Computed properties of Cs2BiSbO4 (C2)

Cs2BiSbO4 was modelled from Cs2BiSbO4 (C2; itself made from CsBiO2 by substitution) by rearranging the Sb and Bi atoms into a pattern of space group C2.

Structure relaxed by PBEsol in the program VASP. Also run on that structure: the hybrid HSE06@PBE (GPAW).

Computing times, on virtual CPUs of a shared server
Method | k-points | One run
PBEsol (VASP) | 3×3×3 | not given
r2SCAN (VASP) | 3×3×3 | not given
HSE06@PBE (GPAW) | 2×2×2 | 9.4 min on 8 CPUs
One run is the wall time to compute the 24-atom cell from scratch, at fixed geometry with those k-points, plus any analysis of its bands, orbitals and charges, which differs between methods.

The HSE06@PBE k-mesh misses a band edge, which was reached by a step of 0.08 eV along the PBEsol bands. Spin-orbit coupling is left out of the properties listed below, though the crystal holds Bi.

data_Cs2BiSbO4
_symmetry_space_group_name_H-M 'C2'
_symmetry_Int_Tables_number 5
_cell_length_a 17.418
_cell_length_b 9.506
_cell_length_c 7.016
_cell_angle_alpha 90
_cell_angle_beta 102.2
_cell_angle_gamma 90
loop_
_atom_site_label
_atom_site_fract_x
_atom_site_fract_y
_atom_site_fract_z
O1 0.233 0.4531 0.5576
O2 0.0911 0.454 0.7637
O3 0.4253 0.4518 0.1063
O4 0.0958 0.0503 0.2756
O5 0.0717 0.5476 0.3995
O6 0.2472 0.0494 0.0705
Sb1 0.3359 0.0826 0.3353
Bi1 0 0.0896 0
Cs1 0 0.8536 0.5
Cs2 0.1672 0.3524 0.1681
Cs3 0.1663 0.1439 0.6657
Cs4 0 0.6447 0
Sb2 0 0.4184 0.5
Bi2 0.1691 0.9117 0.1683

Property | Method and value
Band gap (eV) | PBEsol gives 2.16, HSE06@PBE gives 3.21
Formation energy (eV/atom) | PBEsol gives −1.493
Volume per atom (Å³) | PBEsol gives 23.65

In PBEsol the gap is nearly direct in this ordered cell; the valence edge is mainly O p.

At 0 K, the machine-learned potential MACE-MPA-0+D3(BJ) finds no imaginary vibration in a supercell of 48 atoms.